Relaxed structures: ZrTiSi4

In ZrTiSi4, every Zr atom was replaced by Nb, Hf or Ta. Each began in the structure of ZrTiSi4, and the atoms and the lattice relaxed within its symmetry.

ZrTiSi4 (C2/m), relaxed in r2SCAN (our DFT code):
{"group": "C2/m", "cell": {"a": 9.398, "b": 3.073, "c": 6.789, "beta": 111.01}, "sites": [["Si", "4i", 0.1779, 0.5, 0.8257], ["Si", "4i", 0.1796, 0.5, 0.3496], ["Ti", "2c", 0, 0, 0.5], ["Zr", "2a", 0, 0, 0]]}

ZrTiSi4 (C2/m), relaxed in PBEsol (our DFT code):
{"group": "C2/m", "cell": {"a": 9.342, "b": 3.038, "c": 6.805, "beta": 111.19}, "sites": [["Si", "4i", 0.1762, 0.5, 0.8252], ["Si", "4i", 0.1764, 0.5, 0.3486], ["Ti", "2c", 0, 0, 0.5], ["Zr", "2a", 0, 0, 0]]}

ZrTiSi4 (C2/m), relaxed in SG4 (VASP):
{"group": "C2/m", "cell": {"a": 9.339, "b": 3.038, "c": 6.788, "beta": 111.15}, "sites": [["Si", "4i", 0.1767, 0.5, 0.8258], ["Si", "4i", 0.1768, 0.5, 0.3486], ["Ti", "2c", 0, 0, 0.5], ["Zr", "2a", 0, 0, 0]]}

ZrTiSi4 (C2/m), relaxed in HSE06 (our DFT code):
{"group": "C2/m", "cell": {"a": 9.379, "b": 3.054, "c": 6.798, "beta": 111.08}, "sites": [["Si", "4i", 0.1766, 0.5, 0.8251], ["Si", "4i", 0.1781, 0.5, 0.3479], ["Ti", "2c", 0, 0, 0.5], ["Zr", "2a", 0, 0, 0]]}

ZrTiSi4 (C2/m), relaxed in HISS (our DFT code):
{"group": "C2/m", "cell": {"a": 9.362, "b": 3.039, "c": 6.765, "beta": 111.05}, "sites": [["Si", "4i", 0.1777, 0.5, 0.8259], ["Si", "4i", 0.179, 0.5, 0.3482], ["Ti", "2c", 0, 0, 0.5], ["Zr", "2a", 0, 0, 0]]}

NbTiSi4 (C2/m), relaxed in r2SCAN (our DFT code):
{"group": "C2/m", "cell": {"a": 8.859, "b": 3.367, "c": 6.13, "beta": 110.23}, "sites": [["Nb", "2a", 0, 0, 0], ["Si", "4i", 0.1707, 0.5, 0.3388], ["Si", "4i", 0.1712, 0.5, 0.8313], ["Ti", "2c", 0, 0, 0.5]]}

NbTiSi4 (C2/m), relaxed in PBEsol (our DFT code):
{"group": "C2/m", "cell": {"a": 8.832, "b": 3.333, "c": 6.166, "beta": 110.42}, "sites": [["Nb", "2a", 0, 0, 0], ["Si", "4i", 0.1698, 0.5, 0.3381], ["Si", "4i", 0.1703, 0.5, 0.8314], ["Ti", "2c", 0, 0, 0.5]]}

NbTiSi4 (C2/m), relaxed in SG4 (VASP):
{"group": "C2/m", "cell": {"a": 8.827, "b": 3.331, "c": 6.145, "beta": 110.36}, "sites": [["Nb", "2a", 0, 0, 0], ["Si", "4i", 0.1701, 0.5, 0.3383], ["Si", "4i", 0.1707, 0.5, 0.8316], ["Ti", "2c", 0, 0, 0.5]]}

NbTiSi4 (C2/m), relaxed in HSE06 (our DFT code):
{"group": "C2/m", "cell": {"a": 8.814, "b": 3.349, "c": 6.183, "beta": 110.5}, "sites": [["Nb", "2a", 0, 0, 0], ["Si", "4i", 0.1693, 0.5, 0.3364], ["Si", "4i", 0.1695, 0.5, 0.8316], ["Ti", "2c", 0, 0, 0.5]]}

NbTiSi4 (C2/m), relaxed in HISS (our DFT code):
{"group": "C2/m", "cell": {"a": 8.792, "b": 3.39, "c": 5.993, "beta": 109.93}, "sites": [["Nb", "2a", 0, 0, 0], ["Si", "4i", 0.1701, 0.5, 0.3394], ["Si", "4i", 0.1705, 0.5, 0.8308], ["Ti", "2c", 0, 0, 0.5]]}

HfTiSi4 (C2/m), relaxed in r2SCAN (our DFT code):
{"group": "C2/m", "cell": {"a": 9.3, "b": 3.047, "c": 6.813, "beta": 111.38}, "sites": [["Hf", "2a", 0, 0, 0], ["Si", "4i", 0.1749, 0.5, 0.8277], ["Si", "4i", 0.1769, 0.5, 0.3459], ["Ti", "2c", 0, 0, 0.5]]}

HfTiSi4 (C2/m), relaxed in PBEsol (our DFT code):
{"group": "C2/m", "cell": {"a": 9.266, "b": 3.016, "c": 6.837, "beta": 111.52}, "sites": [["Hf", "2a", 0, 0, 0], ["Si", "4i", 0.1731, 0.5, 0.8266], ["Si", "4i", 0.1741, 0.5, 0.3452], ["Ti", "2c", 0, 0, 0.5]]}

HfTiSi4 (C2/m), relaxed in SG4 (VASP):
{"group": "C2/m", "cell": {"a": 9.268, "b": 3.016, "c": 6.817, "beta": 111.45}, "sites": [["Hf", "2a", 0, 0, 0], ["Si", "4i", 0.1739, 0.5, 0.827], ["Si", "4i", 0.1747, 0.5, 0.3455], ["Ti", "2c", 0, 0, 0.5]]}

HfTiSi4 (C2/m), relaxed in HSE06 (our DFT code):
{"group": "C2/m", "cell": {"a": 9.29, "b": 3.023, "c": 6.881, "beta": 111.56}, "sites": [["Hf", "2a", 0, 0, 0], ["Si", "4i", 0.1732, 0.5, 0.8256], ["Si", "4i", 0.1742, 0.5, 0.3451], ["Ti", "2c", 0, 0, 0.5]]}

HfTiSi4 (C2/m), relaxed in HISS (our DFT code):
{"group": "C2/m", "cell": {"a": 9.261, "b": 3.002, "c": 6.854, "beta": 111.56}, "sites": [["Hf", "2a", 0, 0, 0], ["Si", "4i", 0.1737, 0.5, 0.8262], ["Si", "4i", 0.1745, 0.5, 0.3451], ["Ti", "2c", 0, 0, 0.5]]}

TaTiSi4 (C2/m), relaxed in r2SCAN (our DFT code):
{"group": "C2/m", "cell": {"a": 8.792, "b": 3.244, "c": 6.479, "beta": 111.59}, "sites": [["Si", "4i", 0.1688, 0.5, 0.3362], ["Si", "4i", 0.1691, 0.5, 0.8324], ["Ta", "2a", 0, 0, 0], ["Ti", "2c", 0, 0, 0.5]]}

TaTiSi4 (C2/m), relaxed in PBEsol (our DFT code):
{"group": "C2/m", "cell": {"a": 8.787, "b": 3.23, "c": 6.447, "beta": 111.49}, "sites": [["Si", "4i", 0.1684, 0.5, 0.3368], ["Si", "4i", 0.1688, 0.5, 0.8314], ["Ta", "2a", 0, 0, 0], ["Ti", "2c", 0, 0, 0.5]]}

TaTiSi4 (C2/m), relaxed in SG4 (VASP):
{"group": "C2/m", "cell": {"a": 8.789, "b": 3.225, "c": 6.441, "beta": 111.47}, "sites": [["Si", "4i", 0.1689, 0.5, 0.3373], ["Si", "4i", 0.1692, 0.5, 0.8315], ["Ta", "2a", 0, 0, 0], ["Ti", "2c", 0, 0, 0.5]]}

TaTiSi4 (C2/m), relaxed in HSE06 (our DFT code):
{"group": "C2/m", "cell": {"a": 8.776, "b": 3.235, "c": 6.499, "beta": 111.69}, "sites": [["Si", "4i", 0.1686, 0.5, 0.3356], ["Si", "4i", 0.1686, 0.5, 0.8317], ["Ta", "2a", 0, 0, 0], ["Ti", "2c", 0, 0, 0.5]]}

TaTiSi4 (C2/m), relaxed in HISS (our DFT code):
{"group": "C2/m", "cell": {"a": 8.743, "b": 3.209, "c": 6.493, "beta": 111.76}, "sites": [["Si", "4i", 0.169, 0.5, 0.8314], ["Si", "4i", 0.1692, 0.5, 0.3357], ["Ta", "2a", 0, 0, 0], ["Ti", "2c", 0, 0, 0.5]]}

TaTiSi4 (C2/m), held on the lattice of ZrTiSi4, relaxed in r2SCAN (our DFT code):
{"group": "C2/m", "cell": {"a": 9.398, "b": 3.074, "c": 6.785, "beta": 111.0}, "sites": [["Si", "4i", 0.1713, 0.5, 0.3381], ["Si", "4i", 0.1719, 0.5, 0.833], ["Ta", "2a", 0, 0, 0], ["Ti", "2c", 0, 0, 0.5]]}

TaTiSi4 (C2/m), held on the lattice of ZrTiSi4, relaxed in PBEsol (our DFT code):
{"group": "C2/m", "cell": {"a": 9.342, "b": 3.038, "c": 6.805, "beta": 111.19}, "sites": [["Si", "4i", 0.1697, 0.5, 0.3382], ["Si", "4i", 0.1705, 0.5, 0.8314], ["Ta", "2a", 0, 0, 0], ["Ti", "2c", 0, 0, 0.5]]}

TaTiSi4 (C2/m), held on the lattice of ZrTiSi4, relaxed in SG4 (VASP):
{"group": "C2/m", "cell": {"a": 9.339, "b": 3.037, "c": 6.789, "beta": 111.15}, "sites": [["Si", "4i", 0.1704, 0.5, 0.3386], ["Si", "4i", 0.1712, 0.5, 0.8317], ["Ta", "2a", 0, 0, 0], ["Ti", "2c", 0, 0, 0.5]]}

TaTiSi4 (C2/m), held on the lattice of ZrTiSi4, relaxed in HSE06 (our DFT code):
{"group": "C2/m", "cell": {"a": 9.38, "b": 3.054, "c": 6.801, "beta": 111.09}, "sites": [["Si", "4i", 0.1696, 0.5, 0.3378], ["Si", "4i", 0.1707, 0.5, 0.8327], ["Ta", "2a", 0, 0, 0], ["Ti", "2c", 0, 0, 0.5]]}

TaTiSi4 (C2/m), held on the lattice of ZrTiSi4, relaxed in HISS (our DFT code):
{"group": "C2/m", "cell": {"a": 9.363, "b": 3.039, "c": 6.764, "beta": 111.03}, "sites": [["Si", "4i", 0.1702, 0.5, 0.3383], ["Si", "4i", 0.1713, 0.5, 0.8328], ["Ta", "2a", 0, 0, 0], ["Ti", "2c", 0, 0, 0.5]]}
